W3AgO8 (C2/m)

This crystal was modelled from Cr3AgO8 (C2/m) by replacing Cr by W.

VASP relaxed the cell in PBEsol, with PBE PAW potentials (O, Ag, W_sv), a 520 eV cutoff, Gaussian smearing of 0.1 eV. A copy was also relaxed with the machine-learned potential MACE-MPA-0.

Computing times, on virtual CPUs of a shared Intel Xeon server
Method | k-points | One run
PBEsol (VASP) | 7×7×5 | 2.9 min on 8 CPUs
r2SCAN (VASP) | 7×7×5 | 8.5 min on 6 CPUs
TASK (VASP) | 7×7×5 | 12 min on 6 CPUs
MACE-MPA-0 | n/a | under 1 s on 1 CPU
One run is the wall time to compute the 12-atom cell from scratch, at fixed geometry with those k-points, plus any analysis of its bands, orbitals and charges, which differs between methods.

An atom moved by 1.9 Å as the cell relaxed, so its bonds may not be those that it was built with. The cell's proportions changed by 82% as it relaxed. Optical values are for the mean permittivity over polarisations, from direct transitions, broadened by 0.1 eV or more, and lack excitons, local fields and phonons. They have a k-mesh of their own (10×10×8), which can leave them a few per cent off. Free electrons have Gaussian fillings of 0.2 eV here, and an assumed damping of 0.1 eV. In tests on known metals, the reflectance of orange or red light was typically 5 points off, but up to 30 in coloured ones such as copper and gold. In tests on known crystals, the index and extinction at 193 nm were typically 0.1 off, and at times 0.6. The density of states is a broadened average over interpolated bands, and can be 20% or more from the value at the Fermi level itself.

The crystal is monoclinic (C2/m). Its primitive cell in extended XYZ format, in Å:
12
Lattice="4.7832 -2.869 -1.3236 4.7832 2.869 -1.3236 -2.2849 0 12.0161" pbc="T T T"
O 0.149 0 4.529
O 7.133 0 4.84
O 1.097 0 1.678
O 6.185 0 7.691
O 4.715 -1.455 5.521
O 2.566 1.455 3.848
O 2.566 -1.455 3.848
O 4.715 1.455 5.521
W -1.142 0 6.008
W 1.573 0 3.404
W 5.709 0 5.965
Ag 0 0 0

Formation energy (eV/atom): PBEsol gives −1.708
Volume per atom (Å³): PBEsol gives 26.04, MACE-MPA-0 gives 27.43
Reflectance at 589 nm (%): PBEsol gives 20.4
Refractive index at 589 nm: PBEsol gives 1.35
Extinction coefficient at 193 nm: PBEsol gives 0.87
Bulk modulus (GPa): MACE-MPA-0 gives 11
Density of states within 0.4 eV of E_F (states/eV per atom): PBEsol gives 0.31

It has no band gap in PBEsol, and the states at the Fermi level are mainly W d.

At 0 K, MACE-MPA-0 finds it unstable, with imaginary vibration in a supercell of 48 atoms (down to 25i cm⁻¹).